Tetragonal TiNbZr4Zn6 from first principles

This crystal was derived from HfZr2Zn3 (P4/mmm) by replacing Hf by Ti, then replacing 50% of the Ti by Nb in an ordered pattern.

Method
r2SCAN: meta-GGA DFT (our DFT code), gave the structure
HSE06: hybrid DFT (our DFT code), relaxed for itself
PBEsol: plane-wave DFT (our DFT code), relaxed for itself

Computing times, on virtual CPUs of a shared AMD EPYC server
Method | k-points | One run
r2SCAN (our DFT code) | 7×7×7 | 75 s on 1 CPU
PBEsol (our DFT code) | 7×7×7 | 57 s on 1 CPU
OFR2 (VASP) | 7×7×7 | not given
r2SCAN+rVV10 (our DFT code) | 7×7×7 | 51 s on 1 CPU
HSE06 (our DFT code) | 7×7×7 | 59 s on 12 CPUs
One run is the wall time to compute the 12-atom cell from scratch, at fixed geometry with those k-points, plus any analysis of its bands, orbitals and charges, which differs between methods.

HSE06 tends to make a metal's bands too wide and its moments too large, so a GGA is often nearer to measurement. The density of states is a broadened average over interpolated bands, and can be 20% or more from the value at the Fermi level itself.

Properties
Property | r2SCAN | HSE06 | PBEsol
Formation energy (eV/atom) | −0.233 | −0.197 | −0.207
Volume per atom (Å³) | 17.43 | 17.59 | 16.98
Bulk modulus (GPa) | n/a | 117 | n/a
Density of states within 0.4 eV of E_F (states/eV per atom) | 0.59 | 0.43 | 0.68
Shear modulus (GPa) | n/a | 45 | n/a
Debye temperature from elasticity (K) | n/a | 325 | n/a

It has no band gap in r2SCAN, and the states at the Fermi level are mainly Zr d, Nb d and Ti d. It has none in HSE06 either.

Stability
At 0 K, r2SCAN finds no imaginary vibration at the zone centre, though the machine-learned potential SevenNet-l3i5 finds almost no stiffness against one strain.

Structure
The crystal is tetragonal (I4/mmm). Its primitive cell in POSCAR format:
TiNbZr4Zn6
1.0
-3.309 3.309 0
-3.309 -3.309 0
3.309 0 9.5513
Zn Zr Nb Ti
6 4 1 1
Direct
0.25 0.75 0.5
0.75 0.25 0.5
0.0751 0.5751 0.1502
0.5751 0.0751 0.1502
0.4249 0.9249 0.8498
0.9249 0.4249 0.8498
0.163 0.163 0.3259
0.6629 0.6629 0.3259
0.3371 0.3371 0.6741
0.837 0.837 0.6741
0 0 0
0.5 0.5 0